Relaxed structures: Sc2InN3

In Sc2InN3, every In atom was replaced by Al, Ga or Y. Each began in the structure of Sc2InN3, and the atoms and the lattice relaxed within its symmetry.

Sc2AlN3 (P-3m1), relaxed in PBE (VASP):
{"group": "P-3m1", "cell": {"a": 3.1, "c": 15.168}, "sites": [["Al", "2d", "1/3", "2/3", 0.9231], ["N", "1a", 0, 0, 0], ["N", "1b", 0, 0, 0.5], ["N", "2d", "1/3", "2/3", 0.1512], ["N", "2d", "1/3", "2/3", 0.6743], ["Sc", "2c", 0, 0, 0.2385], ["Sc", "2d", "1/3", "2/3", 0.4129]]}

Sc2GaN3 (P-3m1), unstable to distortion according to a learned potential, relaxed in PBE (VASP):
{"group": "P-3m1", "cell": {"a": 3.151, "c": 15.289}, "sites": [["Ga", "2d", "1/3", "2/3", 0.9198], ["N", "1a", 0, 0, 0], ["N", "1b", 0, 0, 0.5], ["N", "2d", "1/3", "2/3", 0.1582], ["N", "2d", "1/3", "2/3", 0.6717], ["Sc", "2c", 0, 0, 0.2423], ["Sc", "2d", "1/3", "2/3", 0.4142]]}

Sc2YN3 (P-3m1), relaxed in PBE (VASP):
{"group": "P-3m1", "cell": {"a": 3.29, "c": 16.108}, "sites": [["N", "1a", 0, 0, 0], ["N", "1b", 0, 0, 0.5], ["N", "2d", "1/3", "2/3", 0.1799], ["N", "2d", "1/3", "2/3", 0.66], ["Sc", "2c", 0, 0, 0.2602], ["Sc", "2d", "1/3", "2/3", 0.42], ["Y", "2d", "1/3", "2/3", 0.9098]]}

Sc2YN3 (P-3m1), held on the lattice of Sc2InN3, relaxed in PBE (VASP):
{"group": "P-3m1", "cell": {"a": 3.245, "c": 15.824}, "sites": [["N", "1a", 0, 0, 0], ["N", "1b", 0, 0, 0.5], ["N", "2d", "1/3", "2/3", 0.1806], ["N", "2d", "1/3", "2/3", 0.6597], ["Sc", "2c", 0, 0, 0.2606], ["Sc", "2d", "1/3", "2/3", 0.4202], ["Y", "2d", "1/3", "2/3", 0.9096]]}
